Relaxed structures: Sr3GeO

The amount of Sb in Sr3GeO was varied, by putting it in place of one Ge atom in cells of 40 and 20 atoms. In each cell the atoms and the lattice relaxed.

Sb substituting for Ge in Sr3GeO (Pnma), 12.5% Sb, relaxed in r2SCAN:
40
Lattice="-7.1437 0 7.148 7.1509 0 7.1553 0 10.115 0" pbc="T T T"
Sr 0.036 7.586 0.358
Sr -1.596 0.298 1.982
Sr -1.596 4.76 1.982
Ge 0.125 2.529 3.544
O -3.574 0 3.58
O 3.571 0.001 3.575
O -3.574 5.057 3.58
O 3.571 5.056 3.575
Ge -0.131 7.586 3.586
Sr -3.633 2.529 3.979
Sr 3.448 2.529 3.953
Sr 1.57 5.335 5.142
Sr 1.57 9.837 5.142
Sr 5.23 5.208 5.493
Sr 5.23 9.964 5.493
Sr -1.977 5.307 5.565
Sr -1.977 9.866 5.565
Sr -0.005 2.529 6.741
O -7.143 0.001 7.146
O -7.143 5.057 7.146
Ge -3.685 7.586 7.109
Sb 3.484 7.586 7.128
O 0.008 0 7.15
Ge -3.439 2.529 7.191
Ge 3.7 2.529 7.182
O 0.008 5.058 7.15
Sr -0.054 7.586 7.554
Sr -5.155 0.243 8.733
Sr -5.155 4.815 8.733
Sr 1.956 0.299 8.778
Sr 1.956 4.759 8.778
Sr -1.599 0.334 9.116
Sr -1.599 4.724 9.116
Sr -3.466 7.586 10.335
Sr 3.647 7.586 10.472
Ge 0.126 2.529 10.736
Ge -0.121 7.586 10.759
Sr 1.602 5.351 12.324
Sr 1.602 9.821 12.324
Sr 0.024 2.529 13.958

Sb substituting for Ge in Sr3GeO (Pnma), 12.5% Sb, relaxed in PBEsol:
40
Lattice="-7.0757 0 7.0789 7.0862 0 7.0895 0 10.0225 0" pbc="T T T"
Sr 0.038 7.517 0.363
Sr -1.582 0.297 1.962
Sr -1.582 4.715 1.962
O -3.54 0 3.545
O 3.539 0.001 3.542
Ge 0.127 2.506 3.506
O -3.54 5.012 3.545
O 3.539 5.01 3.542
Ge -0.134 7.517 3.557
Sr -3.594 2.506 3.945
Sr 3.418 2.506 3.928
Sr 1.558 5.292 5.095
Sr 1.558 9.742 5.095
Sr 5.182 5.172 5.444
Sr 5.182 9.862 5.444
Sr -1.956 5.265 5.512
Sr -1.956 9.768 5.512
Sr -0.007 2.506 6.669
Ge -3.655 7.517 7.037
O -7.075 0 7.077
Ge -3.402 2.506 7.123
Ge 3.674 2.506 7.121
O -7.075 5.011 7.077
O 0.009 5.012 7.083
Sb 3.45 7.517 7.06
O 0.009 10.022 7.083
Sr -0.047 7.517 7.492
Sr -5.106 0.251 8.65
Sr -5.106 4.76 8.65
Sr 1.941 0.302 8.693
Sr 1.941 4.71 8.693
Sr -1.583 0.336 9.03
Sr -1.583 4.675 9.03
Sr -3.435 7.517 10.228
Sr 3.613 7.517 10.365
Ge 0.132 2.506 10.631
Ge -0.122 7.517 10.663
Sr 1.591 5.304 12.208
Sr 1.591 9.729 12.208
Sr 0.02 2.506 13.817

Sb substituting for Ge in Sr3GeO (Pnma), 12.5% Sb, relaxed in HSE06:
40
Lattice="-7.1418 0 7.1545 7.1522 0 7.165 0 10.1161 0" pbc="T T T"
Sr 0.034 7.587 0.326
Sr -1.616 0.278 1.962
Sr -1.616 4.78 1.962
O -3.573 0 3.579
O 3.573 -0.001 3.583
Ge 0.097 2.529 3.557
O -3.573 5.058 3.579
O 3.573 5.059 3.583
Ge -0.1 7.587 3.581
Sr 3.46 2.529 3.924
Sr -3.615 2.529 3.95
Sr 1.594 5.316 5.173
Sr 1.594 9.858 5.173
Sr 5.254 5.188 5.479
Sr -1.95 5.284 5.543
Sr -1.95 9.89 5.543
Sr 5.254 9.986 5.479
Sr 0.006 2.529 6.777
Ge -3.655 7.587 7.122
Sb 3.506 7.587 7.143
O 7.151 -0.001 7.164
Ge -3.474 2.529 7.188
Ge 3.673 2.529 7.185
O 0.01 5.059 7.159
O 7.151 5.059 7.164
O 0.01 10.115 7.159
Sr -0.065 7.587 7.538
Sr -5.18 0.216 8.771
Sr 1.929 0.282 8.815
Sr -5.18 4.842 8.771
Sr 1.929 4.776 8.815
Sr -1.628 0.314 9.096
Sr -1.628 4.744 9.096
Sr -3.467 7.587 10.369
Sr 3.634 7.587 10.506
Ge 0.093 2.529 10.754
Ge -0.084 7.587 10.767
Sr 1.635 5.323 12.369
Sr 1.635 9.851 12.369
Sr 0.047 2.529 14.007

Sb substituting for Ge in Sr3GeO (Pnma), 25% Sb, relaxed in r2SCAN:
20
Lattice="0.0176 0 7.1384 7.138 0 0.0179 0 10.1885 0" pbc="T T T"
Ge 3.626 2.547 0.06
Sr 7.006 7.641 0.251
Sr 1.962 0.099 1.617
Sr 1.962 4.996 1.617
Sr 5.549 0.309 1.99
Sr 5.549 4.785 1.99
Sr 3.795 7.641 3.433
Ge 7.091 7.641 3.539
O 3.574 -0.001 3.581
Ge 0.063 2.547 3.619
O 3.574 5.095 3.581
Sr 3.364 2.547 3.795
Sr 1.567 5.344 5.128
Sr 1.567 9.938 5.128
Sr 5.197 0.076 5.538
Sr 5.197 5.018 5.538
Sr 0.215 2.547 6.911
O 0.021 -0.001 7.135
O 0.021 5.095 7.135
Sb 3.535 7.641 7.099

Sb substituting for Ge in Sr3GeO (Pnma), 25% Sb, relaxed in PBEsol:
20
Lattice="0.023 0 7.0687 7.0687 0 0.0232 0 10.0951 0" pbc="T T T"
Ge 3.59 2.524 0.066
Sr 6.929 7.571 0.251
Sr 1.944 0.085 1.602
Sr 1.944 4.962 1.602
Sr 5.495 0.31 1.972
Sr 5.495 4.737 1.972
Sr 3.771 7.571 3.404
O 3.542 -0.001 3.549
O 3.542 5.048 3.549
Ge 7.028 7.571 3.507
Ge 0.063 2.524 3.585
Sr 3.324 2.524 3.757
Sr 1.558 5.302 5.081
Sr 1.558 9.841 5.081
Sr 5.149 0.081 5.49
Sr 5.149 4.967 5.49
Sr 0.23 2.524 6.845
Sb 3.507 7.571 7.03
O 0.026 -0.001 7.065
O 0.026 5.048 7.065

Sb substituting for Ge in Sr3GeO (Pnma), 25% Sb, relaxed in HSE06:
20
Lattice="0.0186 0 7.163 7.1611 0 0.0189 0 10.121 0" pbc="T T T"
Ge 3.621 2.53 0.048
Sr 7.018 7.591 0.258
Sr 1.916 0.09 1.675
Sr 1.916 4.971 1.675
Sr 5.52 0.32 1.949
Sr 5.52 4.74 1.949
Sr 3.812 7.591 3.433
Ge 0.054 2.53 3.622
O 3.588 5.063 3.593
Ge 7.126 7.591 3.561
O 3.588 10.118 3.593
Sr 3.373 2.53 3.822
Sr 1.623 5.322 5.195
Sr 1.623 9.86 5.195
Sr 5.266 0.064 5.507
Sr 5.266 4.997 5.507
Sr 0.229 2.53 6.929
Sb 3.555 7.591 7.131
O 0.02 5.063 7.161
O 0.02 10.118 7.161
